Crystal record: BaMgO2 (Pnma)

This crystal was built from BaMgO2 (P4/nmm) by relaxing it anew from a structure of space group Pnma.

Method
Structure relaxed by PBEsol in the program VASP. Also run on that structure: the hybrid HSE06 (VASP).

Computing times, on virtual CPUs of a shared AMD EPYC server
Method | k-points | One run
PBEsol (VASP) | 5×8×2 | 8.1 min on 1 CPU
r2SCAN+rVV10 (VASP) | 5×8×2 | 9.8 min on 4 CPUs
PBE0-1/3 (VASP) | 3×4×1 | 7.5 min on 4 CPUs
HSE06 (VASP) | 3×4×1 | 7.2 min on 4 CPUs
HSE06+BSE (VASP) | 4×7×2 | 33 min on 16 CPUs
One run is the wall time to compute the 16-atom cell from scratch, at fixed geometry with those k-points, plus any analysis of its bands, orbitals and charges, which differs between methods. The time of a method with +BSE in its name includes its semilocal bands and screening, but not the run whose gap it borrows.

The relaxed crystal lies within 0.1 Å of the higher symmetry Cmcm. In a test of crystals so near a higher symmetry, about one in twenty had stopped over 1 meV per atom short of its minimum. For the thermal conductivity, force constants were fitted to randomly displaced supercells, with k-meshes of their own, for the phonons' Boltzmann equation with three-phonon, four-phonon and isotope scattering. The crystal is perfect, ordered and at its 0 K volume, and conduction and scattering by electrons are left out. With PBEsol, half of about 90 measured crystals came within a fifth and nine in ten within a factor of 1.7, not counting the softest and most anharmonic, for which no value is given. Heat that tunnels between modes is added, by Wigner's formula. A random alloy can conduct several times less than an ordered one, and tens of times less if its masses differ widely. A learned potential lacks long-range dipole forces, and is typically 10 to 25% from DFT.

Structure
data_BaMgO2
_symmetry_space_group_name_H-M 'Pnma'
_symmetry_Int_Tables_number 62
_cell_length_a 5.954
_cell_length_b 3.463
_cell_length_c 11.978
_cell_angle_alpha 90
_cell_angle_beta 90
_cell_angle_gamma 90
loop_
_atom_site_label
_atom_site_fract_x
_atom_site_fract_y
_atom_site_fract_z
O1 0.0027 0.25 0.2505
O2 0.2496 0.75 0.0578
Mg1 0.252 0.25 0.144
Ba1 0.2473 0.25 0.8771

Stability
At 0 K, PBEsol finds no imaginary vibration at the zone centre. In PBEsol another structure, of space group P4/nmm, lies 39 meV/atom lower.

Properties
Property | Method and value
Band gap (eV) | PBEsol gives 3.20, HSE06 gives 4.78
Formation energy (eV/atom) | PBEsol gives −2.661
Volume per atom (Å³) | PBEsol gives 15.44
Mean lattice thermal conductivity at 300 K (W/(m K)) | PBEsol gives 5.28

In PBEsol the gap is indirect; the valence edge is mainly O p; the conduction edge is mainly Ba d. PBE0-1/3 typically makes a semiconductor's gap 1.1 eV too wide. The hybrid PBE0-1/3 in the program VASP disagrees on the band gap, giving 6.26 eV. The machine-learned potential PET-OMat-S disagrees on the mean lattice thermal conductivity at 300 K, giving 3.66 W/(m K). Excitons were added by the Bethe-Salpeter equation (HSE06+BSE, in VASP), on PBEsol bands moved rigidly to the gap of HSE06. The equation's k-mesh and limited bands can put its refractive index 5% off, or 10% near the absorption edge. HSE06's gap is often 1 to 3 eV too narrow in a wide-gap crystal, and about 1 eV in a thin film, which puts the excitons too low by as much, and an index up to 15% too high. In HSE06+BSE, the mean refractive index at 589 nm is 2.03.